Relaxed structures: Na2TlPS4

One point defect at a time was put into Na2TlPS4: Na vacancy; P-on-Na antisite. The perfect cell has 32 atoms. Its lattice was held, and the atoms relaxed.

Na2TlPS4 (I-42m), relaxed in r2SCAN:
{"group": "I-42m", "cell": {"a": 7.042, "c": 8.054}, "sites": [["Na", "4d", 0, 0.5, 0.25], ["P", "2b", 0, 0, 0.5], ["S", "8i", 0.171, 0.171, 0.6422], ["Tl", "2a", 0, 0, 0]]}

A neutral Na vacancy in Na2TlPS4 (I-42m), 32-atom cell, relaxed in r2SCAN:
{"group": "I-4", "cell": {"a": 9.959, "c": 16.108}, "sites": [["Na", "2a", 0, 0, 0], ["Na", "2c", 0, 0.5, 0.25], ["Na", "2d", 0, 0.5, 0.75], ["Na", "4e", 0, 0, 0.3632], ["Na", "4f", 0, 0.5, 0.0062], ["P", "8g", 0.2471, 0.2503, 0.8733], ["S", "8g", 0.0748, 0.2529, 0.9443], ["S", "8g", 0.0798, 0.7514, 0.6993], ["S", "8g", 0.081, 0.7571, 0.1989], ["S", "8g", 0.0852, 0.2441, 0.4469], ["Tl", "8g", 0.2317, 0.2336, 0.1311]]}

A neutral Na vacancy in Na2TlPS4 (I-42m), 32-atom cell, relaxed in PBEsol:
{"group": "I-4", "cell": {"a": 9.947, "c": 15.675}, "sites": [["Na", "2a", 0, 0, 0], ["Na", "2c", 0, 0.5, 0.25], ["Na", "2d", 0, 0.5, 0.75], ["Na", "4e", 0, 0, 0.364], ["Na", "4f", 0, 0.5, 0.0083], ["P", "8g", 0.246, 0.2508, 0.8735], ["S", "8g", 0.0713, 0.2538, 0.9448], ["S", "8g", 0.0792, 0.7528, 0.7014], ["S", "8g", 0.0801, 0.7576, 0.2001], ["S", "8g", 0.0873, 0.2427, 0.4506], ["Tl", "8g", 0.2307, 0.2349, 0.1296]]}

A neutral P-on-Na antisite in Na2TlPS4 (I-42m), 32-atom cell, relaxed in r2SCAN:
{"group": "I-4", "cell": {"a": 9.959, "c": 16.108}, "sites": [["Na", "2a", 0, 0, 0], ["Na", "2c", 0, 0.5, 0.25], ["Na", "2d", 0, 0.5, 0.75], ["Na", "4e", 0, 0, 0.3092], ["Na", "4f", 0, 0.5, 0.0226], ["P", "2b", 0, 0, 0.5], ["P", "8g", 0.2415, 0.7431, 0.614], ["S", "8g", 0.0667, 0.2574, 0.9512], ["S", "8g", 0.0774, 0.7443, 0.6902], ["S", "8g", 0.0834, 0.7413, 0.18], ["S", "8g", 0.096, 0.2354, 0.4695], ["Tl", "8g", 0.2355, 0.7607, 0.8695]]}

A neutral P-on-Na antisite in Na2TlPS4 (I-42m), 32-atom cell, relaxed in PBEsol:
{"group": "I-4", "cell": {"a": 9.947, "c": 15.675}, "sites": [["Na", "2a", 0, 0, 0], ["Na", "2c", 0, 0.5, 0.25], ["Na", "2d", 0, 0.5, 0.75], ["Na", "4e", 0, 0, 0.3057], ["Na", "4f", 0, 0.5, 0.0243], ["P", "2b", 0, 0, 0.5], ["P", "8g", 0.2386, 0.744, 0.6121], ["S", "8g", 0.0657, 0.2578, 0.9538], ["S", "8g", 0.0729, 0.7443, 0.6895], ["S", "8g", 0.0856, 0.7397, 0.18], ["S", "8g", 0.0958, 0.2313, 0.4748], ["Tl", "8g", 0.2322, 0.7658, 0.8673]]}
